Computed properties of Nb3Mn2Pd (P4/mmm)

This crystal was derived from Hf3Mn2Pd (P4/mmm) by replacing Hf by Ti, then replacing Ti by Nb.

How was it computed?
Quantum ESPRESSO relaxed the cell in PBEsol, with GBRV 1.5 ultrasoft PBEsol pseudopotentials, cutoffs of 50 Ry for the orbitals and 400 Ry for the density, and Gaussian smearing of 0.1 eV. A copy was also relaxed with the machine-learned potential MACE-MPA-0.

Computing times, on virtual CPUs of a shared AMD EPYC server
Method | k-points | One run
PBEsol (Quantum ESPRESSO) | 13×13×4 | 1.7 min on 8 CPUs
r2SCAN (GPAW) | 13×13×4 | not given
OFR2 (VASP) | 13×13×4 | not given
MACE-MPA-0 | n/a | under 1 s on 1 CPU
One run is the wall time to compute the 6-atom cell from scratch, at fixed geometry with those k-points, plus any analysis of its bands, orbitals and charges, which differs between methods.

The properties listed below are for a state with no moment on Mn. The formation energy's elemental references include antiferromagnetic fcc Mn. The density of states is a broadened average over interpolated bands, and can be 20% or more from the value at the Fermi level itself. A review of the runs doubts the density of states from PBEsol (Quantum ESPRESSO), as the average over energy may be far from the value at the Fermi level itself, and can even change the other way.

What does the calculation predict?
Property | Method and value
Formation energy (eV/atom) | PBEsol gives −0.166, MACE-MPA-0 gives −0.166
Volume per atom (Å³) | PBEsol gives 14.63, MACE-MPA-0 gives 15.35
Bulk modulus (GPa) | MACE-MPA-0 gives 205
Density of states at E_F (states/eV per atom) | PBEsol gives 0.54

It has no band gap in PBEsol, and the states at the Fermi level are mainly Nb d and Mn d.

What is known of its stability?
At 0 K, MACE-MPA-0 finds no imaginary vibration in a supercell of 24 atoms.

Where are the atoms?
The crystal is tetragonal, P4/mmm (No. 123), with a = 2.944 Å, c = 10.130 Å. Its sites are Mn 2h (1/2, 1/2, 0.1509); Pd 1d (1/2, 1/2, 1/2); Nb 1a (0, 0, 0), 2g (0, 0, 0.3052).